Relaxed structures: PdNi5

The amount of Pt in PdNi5 was varied, by putting it in place of one Ni atom (site 3 of 3) in cells of 24 and 6 atoms. In each cell the atoms and the lattice relaxed.

PdNi5 (P-3m1), spin-polarized, relaxed in PBEsol:
{"group": "P-3m1", "cell": {"a": 2.531, "c": 12.156}, "sites": [["Ni", "1a", 0, 0, 0], ["Ni", "2d", "1/3", "2/3", 0.1611], ["Ni", "2d", "1/3", "2/3", 0.6789], ["Pd", "1b", 0, 0, 0.5]]}

PdNi5 (P-3m1), spin-polarized, relaxed in HSE06 (doubtful):
{"group": "P-3m1", "cell": {"a": 2.594, "c": 12.473}, "sites": [["Ni", "1a", 0, 0, 0], ["Ni", "2d", "1/3", "2/3", 0.1606], ["Ni", "2d", "1/3", "2/3", 0.6754], ["Pd", "1b", 0, 0, 0.5]]}

Pt substituting for Ni (site 3 of 3) in PdNi5 (P-3m1), 5% Pt, spin-polarized, relaxed in PBEsol:
{"group": "P3m1", "cell": {"a": 5.089, "c": 12.256}, "sites": [["Ni", "1a", 0, 0, 0.1611], ["Ni", "1b", "1/3", "2/3", 0.0027], ["Ni", "1c", "2/3", "1/3", 0.3188], ["Ni", "1c", "2/3", "1/3", 0.8408], ["Ni", "3d", 0.1672, 0.3344, 0.3193], ["Ni", "3d", 0.1697, 0.3394, 0.8435], ["Ni", "3d", 0.334, 0.167, 0.0016], ["Ni", "3d", 0.5001, 0.0002, 0.1612], ["Ni", "3d", 0.5001, 0.0002, 0.6791], ["Pd", "1b", "1/3", "2/3", 0.4992], ["Pd", "3d", 0.3347, 0.1674, 0.4946], ["Pt", "1a", 0, 0, 0.6797]]}

Pt substituting for Ni (site 3 of 3) in PdNi5 (P-3m1), 5% Pt, spin-polarized, relaxed in HSE06 (doubtful):
{"group": "P3m1", "cell": {"a": 5.218, "c": 12.55}, "sites": [["Ni", "1a", 0, 0, 0.1607], ["Ni", "1b", "1/3", "2/3", 0.0052], ["Ni", "1c", "2/3", "1/3", 0.3217], ["Ni", "1c", "2/3", "1/3", 0.8418], ["Ni", "3d", 0.0001, 0.5, 0.1602], ["Ni", "3d", 0.1665, 0.333, 0.3232], ["Ni", "3d", 0.1699, 0.3398, 0.842], ["Ni", "3d", 0.335, 0.1675, 0.0035], ["Ni", "3d", 0.5018, 0.0036, 0.6767], ["Pd", "1b", "1/3", "2/3", 0.4975], ["Pd", "3d", 0.3343, 0.1671, 0.4933], ["Pt", "1a", 0, 0, 0.6763]]}

Pt substituting for Ni (site 3 of 3) in PdNi5 (P-3m1), 20% Pt, spin-polarized, relaxed in PBEsol:
6
Lattice="2.6077 0 0 -1.3039 2.2583 0 0 0 12.3907" pbc="T T T"
Ni 0 0 0.074
Ni 0 1.506 1.999
Ni 1.304 0.753 3.903
Pd 0 0 6.018
Pt 0 1.506 8.424
Ni 1.304 0.753 10.56

Pt substituting for Ni (site 3 of 3) in PdNi5 (P-3m1), 20% Pt, spin-polarized, relaxed in HSE06 (doubtful):
6
Lattice="2.6608 0 0 -1.3304 2.3043 0 0 0 12.6519" pbc="T T T"
Ni 0 0 0.071
Ni 0 1.536 2.041
Ni 1.33 0.768 4.059
Pd 0 0 6.16
Pt 0 1.536 8.588
Ni 1.33 0.768 10.712

Pt substituting for Ni (site 3 of 3) in PdNi5 (P-3m1), 20% Pt, spin-polarized, relaxed in HISS (doubtful):
6
Lattice="2.6853 0 0 -1.3427 2.3256 0 0 0 12.758" pbc="T T T"
Ni 0 0 0.029
Ni 0 1.55 2.105
Ni 1.343 0.775 4.154
Pd 0 0 6.229
Pt 0 1.55 8.638
Ni 1.343 0.775 10.741
